Relaxed structures: Co6Cu

In Co6Cu, every Cu atom was replaced by Ru, Rh or Ag. Each began in the structure of Co6Cu, and the atoms and the lattice relaxed within its symmetry.

Co6Cu (C2/m), spin-polarized, relaxed in r2SCAN (VASP):
{"group": "C2/m", "cell": {"a": 8.267, "b": 2.487, "c": 7.466, "beta": 95.76}, "sites": [["Co", "4i", 0.0711, 0, 0.7895], ["Co", "4i", 0.1428, 0.5, 0.0695], ["Co", "4i", 0.2162, 0, 0.3536], ["Cu", "2d", 0, 0.5, 0.5]]}

Co6Ru (C2/m), spin-polarized, relaxed in r2SCAN (VASP):
{"group": "C2/m", "cell": {"a": 8.39, "b": 2.537, "c": 7.537, "beta": 95.28}, "sites": [["Co", "4i", 0.0702, 0, 0.7955], ["Co", "4i", 0.1445, 0.5, 0.0716], ["Co", "4i", 0.2173, 0, 0.3496], ["Ru", "2d", 0, 0.5, 0.5]]}

Co6Ru (C2/m), spin-polarized, relaxed in PBEsol (GPAW):
{"group": "C2/m", "cell": {"a": 8.251, "b": 2.501, "c": 7.42, "beta": 95.52}, "sites": [["Co", "4i", 0.0711, 0, 0.794], ["Co", "4i", 0.1439, 0.5, 0.0724], ["Co", "4i", 0.2167, 0, 0.3528], ["Ru", "2d", 0, 0.5, 0.5]]}

Co6Rh (C2/m), spin-polarized, relaxed in r2SCAN (VASP):
{"group": "C2/m", "cell": {"a": 8.369, "b": 2.561, "c": 7.502, "beta": 95.07}, "sites": [["Co", "4i", 0.0704, 0, 0.7947], ["Co", "4i", 0.1444, 0.5, 0.0705], ["Co", "4i", 0.2165, 0, 0.3492], ["Rh", "2d", 0, 0.5, 0.5]]}

Co6Rh (C2/m), spin-polarized, relaxed in PBEsol (GPAW):
{"group": "C2/m", "cell": {"a": 8.289, "b": 2.523, "c": 7.438, "beta": 95.18}, "sites": [["Co", "4i", 0.0714, 0, 0.7954], ["Co", "4i", 0.144, 0.5, 0.0713], ["Co", "4i", 0.2167, 0, 0.349], ["Rh", "2d", 0, 0.5, 0.5]]}

Co6Ag (C2/m), spin-polarized, relaxed in PBEsol (GPAW):
{"group": "C2/m", "cell": {"a": 8.371, "b": 2.535, "c": 7.546, "beta": 94.65}, "sites": [["Ag", "2d", 0, 0.5, 0.5], ["Co", "4i", 0.0731, 0, 0.8042], ["Co", "4i", 0.1439, 0.5, 0.071], ["Co", "4i", 0.2212, 0, 0.3398]]}

Co6Ag (C2/m), held on the lattice of Co6Cu, spin-polarized, relaxed in r2SCAN (VASP):
{"group": "C2/m", "cell": {"a": 8.266, "b": 2.487, "c": 7.465, "beta": 95.76}, "sites": [["Ag", "2d", 0, 0.5, 0.5], ["Co", "4i", 0.0707, 0, 0.8032], ["Co", "4i", 0.1441, 0.5, 0.07], ["Co", "4i", 0.2198, 0, 0.3401]]}

Co6Ag (C2/m), held on the lattice of Co6Cu, spin-polarized, relaxed in PBEsol (GPAW):
{"group": "C2/m", "cell": {"a": 8.188, "b": 2.468, "c": 7.392, "beta": 95.69}, "sites": [["Ag", "2d", 0, 0.5, 0.5], ["Co", "4i", 0.0725, 0, 0.8026], ["Co", "4i", 0.1438, 0.5, 0.0711], ["Co", "4i", 0.2199, 0, 0.3424]]}
